Relaxed structures: Sc3Al2N5

In Sc3Al2N5, one Sc atom in 9 (site 2 of 2) was replaced by Sr or Y. All runs used one cell of 30 atoms, in which the atoms and the lattice relaxed.

Sr substituting for Sc (site 2 of 2) in Sc3Al2N5 (C2/m), 1 in 9, relaxed in PBEsol (VASP):
{"group": "C2/m", "cell": {"a": 10.229, "b": 9.223, "c": 7.578, "beta": 118.26}, "sites": [["Al", "4i", 0.2058, 0, 0.8079], ["Al", "8j", 0.2006, 0.3335, 0.8036], ["N", "2c", 0, 0, 0.5], ["N", "4h", 0, 0.3321, 0.5], ["N", "4i", 0.1117, 0.5, 0.9054], ["N", "4i", 0.2215, 0, 0.3122], ["N", "8j", 0.1163, 0.1765, 0.8911], ["N", "8j", 0.2023, 0.333, 0.2933], ["Sc", "4g", 0, 0.3333, 0], ["Sc", "4i", 0.0953, 0.5, 0.3956], ["Sc", "8j", 0.1009, 0.167, 0.4032], ["Sr", "2a", 0, 0, 0]]}

Y substituting for Sc (site 2 of 2) in Sc3Al2N5 (C2/m), 1 in 9, relaxed in PBEsol (VASP):
{"group": "C2/m", "cell": {"a": 10.158, "b": 9.195, "c": 7.546, "beta": 118.44}, "sites": [["Al", "4i", 0.2049, 0, 0.8056], ["Al", "8j", 0.2006, 0.332, 0.8046], ["N", "2c", 0, 0, 0.5], ["N", "4h", 0, 0.3328, 0.5], ["N", "4i", 0.1115, 0.5, 0.9033], ["N", "4i", 0.2126, 0, 0.3022], ["N", "8j", 0.1127, 0.1715, 0.897], ["N", "8j", 0.2044, 0.3335, 0.293], ["Sc", "4g", 0, 0.3352, 0], ["Sc", "4i", 0.0973, 0.5, 0.398], ["Sc", "8j", 0.1007, 0.1674, 0.4033], ["Y", "2a", 0, 0, 0]]}
